Relaxed structures: Cu2HgSnS4

In Cu2HgSnS4, one Hg atom in 4 was replaced by Ag, Cd or Au. All runs used one cell of 32 atoms, in which the atoms and the lattice relaxed.

Ag substituting for Hg in Cu2HgSnS4 (I-42m), 1 in 4, relaxed in r2SCAN (VASP):
{"group": "I-4m2", "cell": {"a": 7.866, "c": 21.891}, "sites": [["Ag", "2a", 0, 0, 0], ["Cu", "16j", 0.2473, 0.2499, 0.1237], ["Hg", "2b", 0, 0, 0.5], ["Hg", "2c", 0, 0.5, 0.25], ["Hg", "2d", 0, 0.5, 0.75], ["S", "8i", 0, 0.2397, 0.3209], ["S", "8i", 0, 0.2401, 0.8208], ["S", "8i", 0, 0.2555, 0.0692], ["S", "8i", 0, 0.2617, 0.57], ["Sn", "4e", 0, 0, 0.25], ["Sn", "4f", 0, 0.5, 0.0023]]}

Ag substituting for Hg in Cu2HgSnS4 (I-42m), 1 in 4, relaxed in PBEsol (VASP):
{"group": "I-4m2", "cell": {"a": 7.789, "c": 21.824}, "sites": [["Ag", "2a", 0, 0, 0], ["Cu", "16j", 0.2473, 0.2498, 0.1238], ["Hg", "2b", 0, 0, 0.5], ["Hg", "2c", 0, 0.5, 0.25], ["Hg", "2d", 0, 0.5, 0.75], ["S", "8i", 0, 0.2422, 0.8216], ["S", "8i", 0, 0.2423, 0.3219], ["S", "8i", 0, 0.2518, 0.0695], ["S", "8i", 0, 0.2595, 0.5708], ["Sn", "4e", 0, 0, 0.2501], ["Sn", "4f", 0, 0.5, 0.0022]]}

Cd substituting for Hg in Cu2HgSnS4 (I-42m), 1 in 4, relaxed in r2SCAN (VASP):
{"group": "I-4m2", "cell": {"a": 7.905, "c": 21.825}, "sites": [["Cd", "2a", 0, 0, 0], ["Cu", "16j", 0.2491, 0.2499, 0.8752], ["Hg", "2b", 0, 0, 0.5], ["Hg", "2c", 0, 0.5, 0.25], ["Hg", "2d", 0, 0.5, 0.75], ["S", "8i", 0, 0.2391, 0.8204], ["S", "8i", 0, 0.2399, 0.3209], ["S", "8i", 0, 0.259, 0.0696], ["S", "8i", 0, 0.2605, 0.5706], ["Sn", "4e", 0, 0, 0.2505], ["Sn", "4f", 0, 0.5, 0.5001]]}

Cd substituting for Hg in Cu2HgSnS4 (I-42m), 1 in 4, relaxed in PBEsol (VASP):
{"group": "I-4m2", "cell": {"a": 7.841, "c": 21.7}, "sites": [["Cd", "2a", 0, 0, 0], ["Cu", "16j", 0.2495, 0.2497, 0.8752], ["Hg", "2b", 0, 0, 0.5], ["Hg", "2c", 0, 0.5, 0.25], ["Hg", "2d", 0, 0.5, 0.75], ["S", "8i", 0, 0.2414, 0.8213], ["S", "8i", 0, 0.2421, 0.3216], ["S", "8i", 0, 0.2569, 0.0705], ["S", "8i", 0, 0.2582, 0.5715], ["Sn", "4e", 0, 0, 0.2503], ["Sn", "4f", 0, 0.5, 0.5002]]}

Au substituting for Hg in Cu2HgSnS4 (I-42m), 1 in 4, relaxed in r2SCAN (VASP):
{"group": "I-4m2", "cell": {"a": 7.851, "c": 21.923}, "sites": [["Au", "2a", 0, 0, 0], ["Cu", "16j", 0.2463, 0.2495, 0.1237], ["Hg", "2b", 0, 0, 0.5], ["Hg", "2c", 0, 0.5, 0.25], ["Hg", "2d", 0, 0.5, 0.75], ["S", "8i", 0, 0.2397, 0.8206], ["S", "8i", 0, 0.2405, 0.3213], ["S", "8i", 0, 0.2525, 0.0685], ["S", "8i", 0, 0.2614, 0.5701], ["Sn", "4e", 0, 0, 0.2504], ["Sn", "4f", 0, 0.5, 0.0017]]}

Au substituting for Hg in Cu2HgSnS4 (I-42m), 1 in 4, relaxed in PBEsol (VASP):
{"group": "I-4m2", "cell": {"a": 7.777, "c": 21.847}, "sites": [["Au", "2a", 0, 0, 0], ["Cu", "16j", 0.2466, 0.2494, 0.1239], ["Hg", "2b", 0, 0, 0.5], ["Hg", "2c", 0, 0.5, 0.25], ["Hg", "2d", 0, 0.5, 0.75], ["S", "8i", 0, 0.2419, 0.8214], ["S", "8i", 0, 0.243, 0.3223], ["S", "8i", 0, 0.2491, 0.069], ["S", "8i", 0, 0.2592, 0.5709], ["Sn", "4e", 0, 0, 0.2506], ["Sn", "4f", 0, 0.5, 0.0017]]}
